Relaxed structures: Fe5Ir4

In Fe5Ir4, a fraction x of the Fe atoms was replaced by Cr. Every composition used one cell of 9 atoms with 5 of these sites, and the atoms and the lattice relaxed.

Fe5Ir4 (I4/mmm), spin-polarized, not the ground state, relaxed in r2SCAN+rVV10:
{"group": "I4/mmm", "cell": {"a": 7.954, "c": 3.724}, "sites": [["Fe", "2a", 0, 0, 0], ["Fe", "8i", 0, 0.3306, 0], ["Ir", "8h", 0.1663, 0.1663, 0.5]]}

Fe5Ir4 (I4/mmm), spin-polarized, not the ground state, relaxed in HSE06:
{"group": "I4/mmm", "cell": {"a": 8.021, "c": 3.783}, "sites": [["Fe", "2a", 0, 0, 0], ["Fe", "8i", 0, 0.3263, 0], ["Ir", "8h", 0.1676, 0.1676, 0.5]]}

CrFe4Ir4 (I4/mmm), spin-polarized, relaxed in PBEsol (doubtful):
{"group": "I4/mmm", "cell": {"a": 7.835, "c": 3.632}, "sites": [["Cr", "2a", 0, 0, 0], ["Fe", "8i", 0, 0.3351, 0], ["Ir", "8h", 0.1652, 0.1652, 0.5]]}

Cr3Fe2Ir4 (Immm), spin-polarized, not the ground state, relaxed in PBEsol (doubtful):
{"group": "Immm", "cell": {"a": 3.653, "b": 7.819, "c": 7.911}, "sites": [["Cr", "2a", 0, 0, 0], ["Cr", "4g", 0, 0.3309, 0], ["Fe", "4i", 0, 0, 0.3378], ["Ir", "8l", 0, 0.3332, 0.3351]]}

Cr3Fe2Ir4 (Immm), spin-polarized, not the ground state, relaxed in r2SCAN+rVV10 (doubtful):
{"group": "Immm", "cell": {"a": 3.654, "b": 8.063, "c": 8.088}, "sites": [["Cr", "2a", 0, 0, 0], ["Cr", "4g", 0, 0.3235, 0], ["Fe", "4i", 0, 0, 0.3363], ["Ir", "8l", 0, 0.3348, 0.3336]]}

Cr5Ir4 (I4/mmm), relaxed in PBEsol (doubtful: two programs disagree under PBEsol):
{"group": "I4/mmm", "cell": {"a": 7.877, "c": 3.666}, "sites": [["Cr", "2a", 0, 0, 0], ["Cr", "8i", 0, 0.3361, 0], ["Ir", "8h", 0.1657, 0.1657, 0.5]]}

Cr5Ir4 (I4/mmm), relaxed in r2SCAN+rVV10:
{"group": "I4/mmm", "cell": {"a": 7.898, "c": 3.663}, "sites": [["Cr", "2a", 0, 0, 0], ["Cr", "8i", 0, 0.3353, 0], ["Ir", "8h", 0.1656, 0.1656, 0.5]]}

Cr5Ir4 (I4/mmm), relaxed in HSE06:
{"group": "I4/mmm", "cell": {"a": 7.889, "c": 3.64}, "sites": [["Cr", "2a", 0, 0, 0], ["Cr", "8i", 0, 0.3332, 0], ["Ir", "8h", 0.1654, 0.1654, 0.5]]}
